Crystal record: K2Na2H4Se3S (Cm)

K2Na2H4Se3S was derived from KNaH2S2 (Pm; itself made from NaHS by substitution) by replacing 75% of the S by Se in an ordered pattern.

Method
Our DFT code relaxed the cell in r2SCAN, with our DFT code's soft PAW datasets, plane waves to 500 eV, Gaussian smearing of 0.02 eV. That geometry also served for the hybrid PBE0+D3(BJ) (our DFT code). A copy was also relaxed with PBE (our DFT code).

Computing times, on virtual CPUs of a shared Intel Xeon (Granite Rapids) server
Method | k-points | One run
r2SCAN (our DFT code) | 5×5×5 | 2.6 min on 2 CPUs
r2SCAN (VASP) | 5×5×5 | not given
PBE (our DFT code) | 5×5×5 | 3.6 min on 1 CPU
mBJ (VASP) | 5×5×5 | not given
PBE0+D3(BJ) (our DFT code) | 3×3×3 | 6.9 min on 2 CPUs
One run is the wall time to compute the 12-atom cell from scratch, at fixed geometry with those k-points, plus any analysis of its bands, orbitals and charges, which differs between methods.

The formation energy's elemental references include the S8 molecule.

Structure
The crystal is monoclinic (Cm). Its primitive cell in POSCAR format:
K2Na2H4Se3S
1.0
-4.2613 -5.0435 -0.0025
-4.2613 5.0435 -0.0025
3.1429 0 -6.318
H Na Se S K
4 2 3 1 2
Direct
0.0559 0.0559 0.5971
0.5792 0.5792 0.6493
0.1562 0.6632 0.3831
0.6632 0.1562 0.3831
0.5265 0.0497 0.75
0.0497 0.5265 0.75
0.985 0.985 0.7526
0.2548 0.7619 0.2574
0.7619 0.2548 0.2574
0.4749 0.4749 0.7471
0.7369 0.7369 0.225
0.2558 0.2558 0.248

Properties
Property | Method and value
Band gap (eV) | r2SCAN gives 3.13, PBE0+D3(BJ) gives 4.24, PBE gives 2.42
Formation energy (eV/atom) | r2SCAN gives −0.767, PBE gives −0.643
Volume per atom (Å³) | r2SCAN gives 22.64, PBE gives 24.10
Harmonic-mean electron mass (m_e) | r2SCAN gives 0.357, PBE gives 0.343

In r2SCAN the gap is direct in this ordered cell; the valence edge is mainly Se p and S p. mBJ in the program VASP disagrees on the harmonic-mean electron mass, giving 0.716 m_e.

Stability
At 0 K, PBE finds a vibration that is very soft or unstable.